Relaxed structures: GaVTe4

One point defect at a time was put into GaVTe4: V vacancy; Ga vacancy. The perfect cell has 24 atoms. Its lattice was held, and the atoms relaxed.

A neutral V vacancy in GaVTe4 (P2/m), 24-atom cell, spin-polarized, relaxed in PBE+D3(BJ):
{"group": "C2/m", "cell": {"a": 12.68, "b": 6.702, "c": 15.199, "beta": 108.08}, "sites": [["Ga", "8j", 0.12, 0.2571, 0.7427], ["Te", "4i", 0.061, 0, 0.3433], ["Te", "4i", 0.0703, 0.5, 0.3303], ["Te", "4i", 0.1935, 0, 0.1584], ["Te", "4i", 0.1997, 0.5, 0.1599], ["Te", "8j", 0.0832, 0.2504, 0.9225], ["Te", "8j", 0.1614, 0.2626, 0.5744], ["V", "2c", 0, 0, 0.5], ["V", "4i", 0.2488, 0, 0.0022]]}

A neutral Ga vacancy in GaVTe4 (P2/m), 24-atom cell, spin-polarized, relaxed in PBE+D3(BJ):
23
Lattice="0 6.7021 0 0.3933 3.3511 -6.3279 -14.5216 -3.3511 0.723" pbc="T T T"
Ga -6.891 3.351 -5.956
V -10.602 1.655 -5.676
V -10.602 5.047 -5.676
Te -0.956 4.859 -4.686
Te -0.956 8.545 -4.686
Te -4.421 3.351 -4.557
Te -4.368 6.702 -4.548
Te -8.328 1.666 -4.154
Te -8.328 5.036 -4.154
Te -11.729 3.351 -3.972
Te -11.7 0 -3.944
Te -2.428 6.702 -1.661
Te -2.399 3.351 -1.633
Te -5.8 1.666 -1.451
Te -5.8 5.036 -1.451
Te -9.761 0 -1.057
Te -9.707 3.351 -1.048
Te -13.173 -1.845 -0.919
Te -13.173 1.845 -0.919
Ga 0 3.351 -0.001
V -3.527 1.655 0.071
V -3.527 5.047 0.071
Ga -7.237 3.351 0.351
